Relaxed structures: CaAg2Te2

In CaAg2Te2, every Te atom was replaced by S or Se. Each began in the structure of CaAg2Te2, and the atoms and the lattice relaxed within its symmetry.

CaAg2Te2 (P-3m1), relaxed in PBEsol (Quantum ESPRESSO):
{"group": "P-3m1", "cell": {"a": 4.528, "c": 7.426}, "sites": [["Ag", "2d", "1/3", "2/3", 0.3871], ["Ca", "1a", 0, 0, 0], ["Te", "2d", "1/3", "2/3", 0.7666]]}

CaAg2Te2 (P-3m1), relaxed in LDA (GPAW):
{"group": "P-3m1", "cell": {"a": 4.459, "c": 7.318}, "sites": [["Ag", "2d", "1/3", "2/3", 0.3859], ["Ca", "1a", 0, 0, 0], ["Te", "2d", "1/3", "2/3", 0.7651]]}

CaAg2Te2 (P-3m1), relaxed in SCAN+rVV10 (VASP):
{"group": "P-3m1", "cell": {"a": 4.532, "c": 7.545}, "sites": [["Ag", "2d", "1/3", "2/3", 0.3951], ["Ca", "1a", 0, 0, 0], ["Te", "2d", "1/3", "2/3", 0.7651]]}

CaAg2Te2 (P-3m1), relaxed in PBEsol+D3(BJ) (SIESTA):
{"group": "P-3m1", "cell": {"a": 4.49, "c": 7.286}, "sites": [["Ag", "2d", "1/3", "2/3", 0.3845], ["Ca", "1a", 0, 0, 0], ["Te", "2d", "1/3", "2/3", 0.7714]]}

CaAg2S2 (P-3m1), relaxed in SCAN+rVV10 (VASP):
{"group": "P-3m1", "cell": {"a": 4.154, "c": 6.833}, "sites": [["Ag", "2d", "1/3", "2/3", 0.3837], ["Ca", "1a", 0, 0, 0], ["S", "2d", "1/3", "2/3", 0.7744]]}

CaAg2S2 (P-3m1), relaxed in PBEsol+D3(BJ) (SIESTA):
{"group": "P-3m1", "cell": {"a": 4.097, "c": 6.617}, "sites": [["Ag", "2d", "1/3", "2/3", 0.3731], ["Ca", "1a", 0, 0, 0], ["S", "2d", "1/3", "2/3", 0.7764]]}

CaAg2Se2 (P-3m1), relaxed in SCAN+rVV10 (VASP):
{"group": "P-3m1", "cell": {"a": 4.308, "c": 7.075}, "sites": [["Ag", "2d", "1/3", "2/3", 0.3877], ["Ca", "1a", 0, 0, 0], ["Se", "2d", "1/3", "2/3", 0.7739]]}

CaAg2Se2 (P-3m1), relaxed in PBEsol+D3(BJ) (SIESTA):
{"group": "P-3m1", "cell": {"a": 4.264, "c": 6.874}, "sites": [["Ag", "2d", "1/3", "2/3", 0.3817], ["Ca", "1a", 0, 0, 0], ["Se", "2d", "1/3", "2/3", 0.7782]]}

CaAg2Se2 (P-3m1), held on the lattice of CaAg2Te2, relaxed in r2SCAN (VASP):
{"group": "P-3m1", "cell": {"a": 4.586, "c": 7.587}, "sites": [["Ag", "2d", "1/3", "2/3", 0.4019], ["Ca", "1a", 0, 0, 0], ["Se", "2d", "1/3", "2/3", 0.769]]}

CaAg2Se2 (P-3m1), held on the lattice of CaAg2Te2, relaxed in PBEsol (Quantum ESPRESSO):
{"group": "P-3m1", "cell": {"a": 4.528, "c": 7.427}, "sites": [["Ag", "2d", "1/3", "2/3", 0.3938], ["Ca", "1a", 0, 0, 0], ["Se", "2d", "1/3", "2/3", 0.7649]]}

CaAg2Se2 (P-3m1), held on the lattice of CaAg2Te2, relaxed in LDA (GPAW):
{"group": "P-3m1", "cell": {"a": 4.459, "c": 7.318}, "sites": [["Ag", "2d", "1/3", "2/3", 0.3948], ["Ca", "1a", 0, 0, 0], ["Se", "2d", "1/3", "2/3", 0.7654]]}

CaAg2Se2 (P-3m1), held on the lattice of CaAg2Te2, relaxed in SCAN+rVV10 (VASP):
{"group": "P-3m1", "cell": {"a": 4.53, "c": 7.552}, "sites": [["Ag", "2d", "1/3", "2/3", 0.4064], ["Ca", "1a", 0, 0, 0], ["Se", "2d", "1/3", "2/3", 0.7699]]}

CaAg2Se2 (P-3m1), held on the lattice of CaAg2Te2, relaxed in PBEsol+D3(BJ) (SIESTA):
{"group": "P-3m1", "cell": {"a": 4.49, "c": 7.287}, "sites": [["Ag", "2d", "1/3", "2/3", 0.3866], ["Ca", "1a", 0, 0, 0], ["Se", "2d", "1/3", "2/3", 0.771]]}
